Computed properties of Ti4Co7Ge3Si3 (R3m)

The starting structure is that of Ti4Co7Ge6 (Im-3m), with half of the Ge replaced by Si in one ordered arrangement.

Structure relaxed by r2SCAN in the program VASP. Relaxed separately: PBEsol (VASP) and the machine-learned potential PET-OMat-S.

Computing times, on virtual CPUs of a shared Intel Xeon server
Method | k-points | One run
r2SCAN (VASP) | 6×6×6 | not given
r2SCAN (GPAW) | 6×6×6 | 4.8 min on 8 CPUs
PBEsol (VASP) | 6×6×6 | not given
rSCAN (VASP) | 6×6×6 | not given
PET-OMat-S | n/a | under 1 s on 1 CPU
One run is the wall time to compute the 17-atom cell from scratch, at fixed geometry with those k-points, plus any analysis of its bands, orbitals and charges, which differs between methods.

The properties listed below are for a state with no moment on Co. The density of states is a broadened average over interpolated bands, and can be 20% or more from the value at the Fermi level itself. The k-mesh alone can make changes of about 3% in the density of states, so its trend here is hardly resolved. A review of the runs doubts the density of states, as the average over energy may be far from the value at the Fermi level itself, and can even change the other way.

data_Ti4Co7Ge3Si3
_symmetry_space_group_name_H-M 'R3m'
_symmetry_Int_Tables_number 160
_cell_length_a 10.62
_cell_length_b 10.62
_cell_length_c 6.518
_cell_angle_alpha 90
_cell_angle_beta 90
_cell_angle_gamma 120
loop_
_atom_site_label
_atom_site_fract_x
_atom_site_fract_y
_atom_site_fract_z
Si1 0.109 0.2179 0.2125
Ti1 0.3258 0.1629 0.1674
Ti2 0 0 0.4718
Co1 0 0 0.0312
Co2 0.0834 0.4167 0.1641
Ge1 0.565 0.1299 0.1243

Method | Formation energy (eV/atom) | Volume per atom (Å³) | Bulk modulus (GPa) | Density of states within 0.4 eV of E_F (states/eV per atom)
r2SCAN | −0.569 | 12.48 | n/a | 0.72
PBEsol | −0.713 | 12.33 | n/a | 0.75
PET-OMat-S | −0.620 | 12.78 | 177 | n/a

It has no band gap in r2SCAN, and the states at the Fermi level are mainly Co d and Ti d.

At 0 K, PET-OMat-S finds no imaginary vibration at the zone centre.